Relaxed structures: Nb2W2CN3

One point defect at a time was put into Nb2W2CN3: N vacancy (site 1 of 3); N vacancy (site 3 of 3); H interstitial. The perfect cell has 24 atoms. Its lattice was held, and the atoms relaxed.

Nb2W2CN3 (Pm), relaxed in r2SCAN:
{"group": "Pm", "cell": {"a": 5.705, "b": 2.922, "c": 5.818, "beta": 119.26}, "sites": [["C", "1b", 0.0916, 0.5, 0.1661], ["N", "1a", 0.3378, 0, 0.6674], ["N", "1a", 0.8269, 0, 0.6629], ["N", "1b", 0.5778, 0.5, 0.1704], ["Nb", "1a", 0.7497, 0, 0.9971], ["Nb", "1b", 0.0015, 0.5, 0.5018], ["W", "1a", 0.2506, 0, 0.0042], ["W", "1b", 0.4974, 0.5, 0.4969]]}

A neutral N vacancy (site 1 of 3) in Nb2W2CN3 (Pm), 24-atom cell, relaxed in r2SCAN:
23
Lattice="2.8808 -2.9222 4.9246 -2.9454 2.9222 5.0173 -5.8263 -2.9222 0.0927" pbc="T T T"
Nb -4.988 -1.463 1.347
Nb -1.522 -2.91 2.493
Nb -1.526 -0.015 2.483
N -5.081 0.003 3.021
N -5.098 -2.927 3.066
W -3.663 -4.381 3.807
W -3.687 1.46 3.808
W -3.697 -1.469 3.874
N -1.498 -1.444 4.169
N -1.479 1.442 4.161
W -0.021 -2.877 4.928
W -5.854 -0.025 5.038
W -0.031 -0.009 4.972
C 2.122 -2.913 5.291
C -3.689 -2.953 5.422
C -3.721 0.024 5.422
Nb -2.209 -1.47 6.238
Nb -2.228 1.473 6.243
N -0.058 -1.462 6.598
N -5.89 -1.466 6.687
Nb -4.419 -2.927 7.521
N -2.207 0.001 7.931
N -4.365 -1.453 9.196

A neutral N vacancy (site 1 of 3) in Nb2W2CN3 (Pm), 24-atom cell, relaxed in PBEsol:
23
Lattice="2.8642 -2.9077 4.8987 -2.9286 2.9077 4.9911 -5.7927 -2.9077 0.0924" pbc="T T T"
Nb -4.975 -1.456 1.34
Nb -1.508 -2.898 2.483
Nb -1.509 -0.012 2.475
N -5.072 -2.911 3.039
N -5.054 0.002 3.001
W -3.64 -4.359 3.782
W -3.674 -1.461 3.847
W -3.662 1.452 3.782
N -1.494 -1.438 4.143
N -1.472 1.436 4.141
W -0.023 -2.866 4.903
W -0.032 -0.009 4.945
W -5.821 -0.023 5.011
C 2.112 -2.899 5.27
C -3.667 -2.937 5.397
C -3.696 0.023 5.396
Nb -2.197 -1.461 6.208
Nb -2.212 1.465 6.213
N -0.054 -1.457 6.565
N -5.851 -1.457 6.654
Nb -4.395 -2.912 7.485
N -2.199 0 7.887
N -4.344 -1.446 9.154

A neutral N vacancy (site 3 of 3) in Nb2W2CN3 (Pm), 24-atom cell, relaxed in r2SCAN:
23
Lattice="2.8808 -2.9222 4.9246 -2.9454 2.9222 5.0173 -5.8263 -2.9222 0.0927" pbc="T T T"
Nb -5.102 -1.478 1.309
N -2.937 -1.447 1.713
Nb -1.471 -2.917 2.507
Nb -1.477 0.029 2.55
N -5.093 -2.923 3.047
N -5.14 -0.039 3.029
W -3.681 -4.387 3.786
W -3.683 -1.461 3.804
N -1.434 -1.453 4.185
W -0.028 -2.909 4.984
W -5.797 -2.937 5.083
W -5.812 -0.01 5.076
C 2.109 -2.924 5.282
C -3.674 -2.928 5.394
C -3.681 0.008 5.368
Nb -2.217 1.466 6.147
Nb -2.217 -1.447 6.228
N -0.073 -1.471 6.647
N -5.872 -1.47 6.683
Nb -4.426 -2.948 7.568
N -2.252 0.04 7.937
W -0.891 -1.457 8.708
N -4.382 -1.462 9.202

A neutral N vacancy (site 3 of 3) in Nb2W2CN3 (Pm), 24-atom cell, relaxed in PBEsol:
23
Lattice="2.8642 -2.9077 4.8987 -2.9286 2.9077 4.9911 -5.7927 -2.9077 0.0924" pbc="T T T"
Nb -5.07 -1.469 1.305
N -2.916 -1.441 1.701
Nb -1.464 -2.904 2.496
Nb -1.467 0.027 2.532
N -5.067 -2.908 3.024
N -5.111 -0.038 3.009
W -3.657 -4.365 3.763
W -3.657 -1.453 3.78
N -1.432 -1.445 4.163
W -0.03 -2.896 4.956
W -5.781 -0.009 5.049
W -5.769 -2.922 5.055
C 2.101 -2.909 5.261
C -3.658 0.009 5.346
C -3.654 -2.913 5.37
Nb -2.206 1.459 6.13
Nb -2.205 -1.442 6.201
N -5.84 -1.463 6.645
N -0.067 -1.463 6.615
Nb -4.4 -2.933 7.526
N -2.241 0.038 7.891
W -0.881 -1.45 8.66
N -4.361 -1.456 9.151

A neutral H interstitial in Nb2W2CN3 (Pm), 24-atom cell, relaxed in r2SCAN:
25
Lattice="2.8808 -2.9222 4.9246 -2.9454 2.9222 5.0173 -5.8263 -2.9222 0.0927" pbc="T T T"
N -2.943 -1.467 1.663
Nb -1.518 -0.049 2.505
N -5.114 -2.944 3.016
N -5.113 0.019 3.007
W -3.693 -4.381 3.785
W -3.696 -1.462 3.78
N -1.469 -1.466 4.157
N -7.302 -1.463 4.269
W -0.019 -2.918 4.946
W -5.848 -0.002 5.033
W -0.034 -0.002 4.953
C 2.122 -2.939 5.273
C -3.711 -2.905 5.366
C -3.71 0 5.376
Nb -2.181 -4.384 6.184
Nb -2.234 -1.459 6.212
Nb -2.23 1.459 6.215
N -0.101 -1.46 6.581
N -5.898 -1.457 6.689
H -3.74 -4.383 6.982
Nb -4.468 -2.875 7.521
Nb -4.44 0.001 7.505
N -2.245 0.003 7.929
W -0.815 -1.463 8.708
N -4.402 -1.453 9.172

A neutral H interstitial in Nb2W2CN3 (Pm), 24-atom cell, relaxed in PBEsol:
25
Lattice="2.8642 -2.9077 4.8987 -2.9286 2.9077 4.9911 -5.7927 -2.9077 0.0924" pbc="T T T"
N -2.918 -1.46 1.66
Nb -1.504 -0.046 2.498
N -5.086 -2.926 2.998
N -5.086 0.016 2.989
W -3.666 -4.359 3.765
W -3.67 -1.455 3.76
N -1.463 -1.46 4.141
N -7.263 -1.455 4.245
W -0.02 -2.904 4.925
W -0.035 -0.002 4.931
W -5.816 -0.003 5.011
C -3.687 -2.892 5.346
C 2.114 -2.923 5.254
C -3.685 0 5.355
Nb -2.166 -4.362 6.162
Nb -2.22 -1.452 6.187
Nb -2.214 1.452 6.19
N -0.096 -1.453 6.551
N -5.859 -1.45 6.657
H -3.77 -4.361 6.852
Nb -4.438 -2.863 7.488
Nb -4.411 0.001 7.472
N -2.231 0.003 7.888
W -0.805 -1.456 8.662
N -4.379 -1.445 9.13
